Crystal record: SnS2O6 (P-3m1)

SnS2O6 was derived from ZrSe2O6 (P-3m1) by replacing Se by S, then replacing Zr by Sn.

r2SCAN+D3(BJ): meta-GGA DFT (VASP), gave the structure
HSE06+D3(BJ): hybrid DFT (VASP), at the r2SCAN+D3(BJ) geometry
rev-vdW-DF2: plane-wave DFT (VASP), relaxed for itself

Computing times, on virtual CPUs of a shared Intel Xeon server
Method | k-points | One run
r2SCAN+D3(BJ) (VASP) | 6×6×5 | 2.4 min on 1 CPU
rev-vdW-DF2 (VASP) | 6×6×5 | 1.7 min on 1 CPU
HSE06+D3(BJ) (VASP) | 3×3×3 | 2.7 min on 6 CPUs
DD-RSH-CAM (VASP) | 3×3×3 | 3.4 min on 4 CPUs
HSE06+BSE (VASP) | 7×7×6 | 21 min on 16 CPUs
One run is the wall time to compute the 9-atom cell from scratch, at fixed geometry with those k-points, plus any analysis of its bands, orbitals and charges, which differs between methods. One run of DD-RSH-CAM (VASP) leaves out the run for its permittivity. The time of a method with +BSE in its name includes its semilocal bands and screening, but not the run whose gap it borrows.

A machine-learned potential finds that this structure, once disturbed, distorts and gains at least 53 meV per atom. The formation energy's elemental references include the S8 molecule. Optical values are for the mean permittivity over polarisations, from direct transitions, broadened by 0.1 eV or more, and lack excitons, local fields and phonons. They have a k-mesh of their own (10×10×8), which can leave them a few per cent off. For HSE06+D3(BJ) they come from the transitions of r2SCAN+D3(BJ), all moved by the difference between the direct gaps, which can jump by a few tenths of an eV where that gap changes its k-point or its bands. The onset of absorption is not the band gap. In tests on known crystals, it was typically 23% too low in PBEsol and 8% too low in r2SCAN, but 9% too high with the hybrid HSE06.

The crystal is trigonal (P-3m1). Its primitive cell in POSCAR format:
SnS2O6
1.0
2.6012 -4.5054 0
2.6012 4.5054 0
0 0 5.4947
O S Sn
6 2 1
Direct
0.178 0.822 0.2259
0.822 0.178 0.7741
0.178 0.356 0.2259
0.822 0.644 0.7741
0.644 0.822 0.2259
0.356 0.178 0.7741
0.3333 0.6667 0.3329
0.6667 0.3333 0.6671
0 0 0

At 0 K, the machine-learned potential SevenNet-l3i5+D3(BJ) finds it unstable, with imaginary vibration at the zone centre (down to 125i cm⁻¹).

Property | r2SCAN+D3(BJ) | HSE06+D3(BJ) | rev-vdW-DF2
Band gap (eV) | 3.55 | 4.50 | 2.64
Formation energy (eV/atom) | −1.360 | n/a | −1.301
Volume per atom (Å³) | 14.31 | n/a | 14.88
Onset of strong absorption (10 per μm), in eV | 3.68 | 4.62 | 2.76

In r2SCAN+D3(BJ) the gap is indirect; the valence edge is mainly O p and S p; the conduction edge is mainly Sn s and S p. The hybrid DD-RSH-CAM in the program VASP disagrees on the band gap, giving 6.18 eV. TASK in the program GPAW has no result, as it didn't converge within the allowed steps. Excitons were added by the Bethe-Salpeter equation (HSE06+BSE, in VASP), on r2SCAN bands moved rigidly to the gap of HSE06+D3(BJ). In tests, such excitons' binding energies lay 10 to 90% above those of published calculations. The ions are held still. In a polar crystal their screening weakens the real binding, at times severalfold if it is well under 1 eV. The equation's k-mesh and limited bands can put its refractive index 5% off, or 10% near the absorption edge. HSE06's gap is often 1 to 3 eV too narrow in a wide-gap crystal, and about 1 eV in a thin film, which puts the excitons too low by as much, and an index up to 15% too high. In HSE06+BSE, the lowest direct exciton's binding energy is 1.39 eV, the lowest bright exciton's energy is 3.70 eV, the onset of strong absorption is 3.52 eV and the mean refractive index at 589 nm is 1.91. The binding energy counts from the smallest direct gap, and that exciton is dark or weak.